Relaxed structures: ZrN

A uniaxial stress strained ZrN along [111]. Positive strain is tensile. The atoms and the rest of the lattice relaxed, so that the only stress is the imposed one.

ZrN (Fm-3m), relaxed in vdW-DF3-opt1 (Quantum ESPRESSO):
{"group": "Fm-3m", "cell": {"a": 4.567}, "sites": [["N", "4b", 0, 0, 0.5], ["Zr", "4a", 0, 0, 0]]}

ZrN (Fm-3m), -3% uniaxial strain along [111], relaxed in r2SCAN (our DFT code):
{"group": "R-3m", "cell": {"a": 3.272, "c": 7.705}, "sites": [["N", "3b", 0, 0, 0.5], ["Zr", "3a", 0, 0, 0]]}

ZrN (Fm-3m), -3% uniaxial strain along [111], relaxed in PBEsol (our DFT code):
{"group": "R-3m", "cell": {"a": 3.249, "c": 7.648}, "sites": [["N", "3b", 0, 0, 0.5], ["Zr", "3a", 0, 0, 0]]}

ZrN (Fm-3m), -3% uniaxial strain along [111], relaxed in vdW-DF3-opt1 (Quantum ESPRESSO):
{"group": "R-3m", "cell": {"a": 3.26, "c": 7.674}, "sites": [["N", "3b", 0, 0, 0.5], ["Zr", "3a", 0, 0, 0]]}

ZrN (Fm-3m), -3% uniaxial strain along [111], relaxed in LDA (CP2K):
{"group": "R-3m", "cell": {"a": 3.227, "c": 7.597}, "sites": [["N", "3b", 0, 0, 0.5], ["Zr", "3a", 0, 0, 0]]}

ZrN (Fm-3m), -1.5% uniaxial strain along [111], relaxed in r2SCAN (our DFT code):
{"group": "R-3m", "cell": {"a": 3.257, "c": 7.824}, "sites": [["N", "3b", 0, 0, 0.5], ["Zr", "3a", 0, 0, 0]]}

ZrN (Fm-3m), -1.5% uniaxial strain along [111], relaxed in PBEsol (our DFT code):
{"group": "R-3m", "cell": {"a": 3.233, "c": 7.766}, "sites": [["N", "3b", 0, 0, 0.5], ["Zr", "3a", 0, 0, 0]]}

ZrN (Fm-3m), -1.5% uniaxial strain along [111], relaxed in vdW-DF3-opt1 (Quantum ESPRESSO):
{"group": "R-3m", "cell": {"a": 3.244, "c": 7.792}, "sites": [["N", "3b", 0, 0, 0.5], ["Zr", "3a", 0, 0, 0]]}

ZrN (Fm-3m), -1.5% uniaxial strain along [111], relaxed in LDA (CP2K):
{"group": "R-3m", "cell": {"a": 3.212, "c": 7.714}, "sites": [["N", "3b", 0, 0, 0.5], ["Zr", "3a", 0, 0, 0]]}

ZrN (Fm-3m), +1.5% uniaxial strain along [111], relaxed in r2SCAN (our DFT code):
{"group": "R-3m", "cell": {"a": 3.229, "c": 8.062}, "sites": [["N", "3b", 0, 0, 0.5], ["Zr", "3a", 0, 0, 0]]}

ZrN (Fm-3m), +1.5% uniaxial strain along [111], relaxed in PBEsol (our DFT code):
{"group": "R-3m", "cell": {"a": 3.205, "c": 8.003}, "sites": [["N", "3b", 0, 0, 0.5], ["Zr", "3a", 0, 0, 0]]}

ZrN (Fm-3m), +1.5% uniaxial strain along [111], relaxed in vdW-DF3-opt1 (Quantum ESPRESSO):
{"group": "R-3m", "cell": {"a": 3.215, "c": 8.029}, "sites": [["N", "3b", 0, 0, 0.5], ["Zr", "3a", 0, 0, 0]]}

ZrN (Fm-3m), +1.5% uniaxial strain along [111], relaxed in LDA (CP2K):
{"group": "R-3m", "cell": {"a": 3.183, "c": 7.949}, "sites": [["N", "3b", 0, 0, 0.5], ["Zr", "3a", 0, 0, 0]]}

ZrN (Fm-3m), +3% uniaxial strain along [111], relaxed in r2SCAN (our DFT code):
{"group": "R-3m", "cell": {"a": 3.216, "c": 8.182}, "sites": [["N", "3b", 0, 0, 0.5], ["Zr", "3a", 0, 0, 0]]}

ZrN (Fm-3m), +3% uniaxial strain along [111], relaxed in AM05 (VASP):
{"group": "R-3m", "cell": {"a": 3.189, "c": 8.116}, "sites": [["N", "3b", 0, 0, 0.5], ["Zr", "3a", 0, 0, 0]]}

ZrN (Fm-3m), +3% uniaxial strain along [111], relaxed in vdW-DF3-opt1 (Quantum ESPRESSO):
{"group": "R-3m", "cell": {"a": 3.202, "c": 8.148}, "sites": [["N", "3b", 0, 0, 0.5], ["Zr", "3a", 0, 0, 0]]}

ZrN (Fm-3m), +3% uniaxial strain along [111], relaxed in LDA (CP2K):
{"group": "R-3m", "cell": {"a": 3.17, "c": 8.067}, "sites": [["N", "3b", 0, 0, 0.5], ["Zr", "3a", 0, 0, 0]]}

ZrN (Fm-3m), +3% uniaxial strain along [111], other dimensions held, relaxed in r2SCAN (our DFT code):
{"group": "R-3m", "cell": {"a": 3.243, "c": 8.182}, "sites": [["N", "3b", 0, 0, 0.5], ["Zr", "3a", 0, 0, 0]]}

ZrN (Fm-3m), +3% uniaxial strain along [111], other dimensions held, relaxed in vdW-DF3-opt1 (Quantum ESPRESSO):
{"group": "R-3m", "cell": {"a": 3.23, "c": 8.148}, "sites": [["N", "3b", 0, 0, 0.5], ["Zr", "3a", 0, 0, 0]]}

ZrN (Fm-3m), +3% uniaxial strain along [111], other dimensions held, relaxed in LDA (CP2K):
{"group": "R-3m", "cell": {"a": 3.197, "c": 8.067}, "sites": [["N", "3b", 0, 0, 0.5], ["Zr", "3a", 0, 0, 0]]}
